Computed properties of LuGaSb (Imma)

This crystal was modelled from LuAlSn (Imma; itself made from LuAl2 by substitution) by replacing Al by Ga, then replacing Sn by Sb.

GPAW relaxed the cell in PBE, with GPAW's PBE PAW data sets, plane waves to 550 eV, Gaussian smearing of 0.1 eV. A copy was also relaxed with the machine-learned potential MACE-MPA-0.

Computing times, on virtual CPUs of a shared server
Method | k-points | One run
PBE (GPAW) | 9×9×9 | 3.5 min on 6 CPUs
MACE-MPA-0 | n/a | under 1 s on 1 CPU
One run is the wall time to compute the 6-atom cell from scratch, at fixed geometry with those k-points, plus any analysis of its bands, orbitals and charges, which differs between methods.

The cell's proportions changed by 23% as it relaxed. A machine-learned potential finds that this structure, once disturbed, distorts and gains at least 157 meV per atom. The density of states is a broadened average over interpolated bands, and can be 20% or more from the value at the Fermi level itself.

Property | PBE | MACE-MPA-0
Formation energy (eV/atom) | −0.352 | −0.369
Volume per atom (Å³) | 24.64 | 25.64
Bulk modulus (GPa) | n/a | 45
Density of states at E_F (states/eV per atom) | 0.43 | n/a

It has no band gap in PBE.

At 0 K, MACE-MPA-0 finds it unstable, with imaginary vibration at the zone centre (down to 79i cm⁻¹).

data_LuGaSb
_symmetry_space_group_name_H-M 'Imma'
_symmetry_Int_Tables_number 74
_cell_length_a 4.951
_cell_length_b 7.726
_cell_length_c 7.731
_cell_angle_alpha 90
_cell_angle_beta 90
_cell_angle_gamma 90
loop_
_atom_site_label
_atom_site_fract_x
_atom_site_fract_y
_atom_site_fract_z
Ga1 0.25 0.25 0.25
Sb1 0 0 0.5
Lu1 0 0.75 0.0964